Computed properties of ZrTiSnC (P-6m2)

This crystal was modelled from ZrTiGaC (P-6m2; itself made from Ti2AlC by substitution) by replacing Ga by Sn.

PBEsol: plane-wave DFT (Quantum ESPRESSO), gave the structure
PET-MAD-S 1.6: machine-learned potential, relaxed for itself
r2SCAN: meta-GGA DFT (our DFT code), relaxed for itself

Computing times, on virtual CPUs of a shared Intel Xeon (Granite Rapids) server
Method | k-points | One run
PBEsol (Quantum ESPRESSO) | 14×14×3 | 3.3 min on 8 CPUs
r2SCAN (our DFT code) | 14×14×3 | not given
PET-MAD-S 1.6 | n/a | under 1 s on 1 CPU
One run is the wall time to compute the 8-atom cell from scratch, at fixed geometry with those k-points, plus any analysis of its bands, orbitals and charges, which differs between methods.

The density of states is a broadened average over interpolated bands, and can be 20% or more from the value at the Fermi level itself. The formation energy's elemental references include diamond-cubic C.

The crystal is hexagonal (P-6m2). Its primitive cell in fractional coordinates:
a, b, c = 3.239, 3.239, 14.14 Å; α, β, γ = 90°, 90°, 120°
C 0 0 0.7353
C 0 0 0.2647
Ti 0.6667 0.3333 0.3393
Ti 0.6667 0.3333 0.6607
Sn 0.3333 0.6667 0.5
Sn 0.6667 0.3333 0
Zr 0.3333 0.6667 0.8272
Zr 0.3333 0.6667 0.1728

Formation energy (eV/atom): PBEsol gives −0.834, PET-MAD-S 1.6 gives −0.840, r2SCAN gives −0.844
Volume per atom (Å³): PBEsol gives 16.05, PET-MAD-S 1.6 gives 16.52, r2SCAN gives 16.48
Bulk modulus (GPa): PET-MAD-S 1.6 gives 115
Density of states at E_F (states/eV per atom): PBEsol gives 0.43, r2SCAN gives 0.41

It has no band gap in PBEsol, and the states at the Fermi level are mainly Ti d and Zr d.

At 0 K, PET-MAD-S 1.6 finds no imaginary vibration in a supercell of 32 atoms.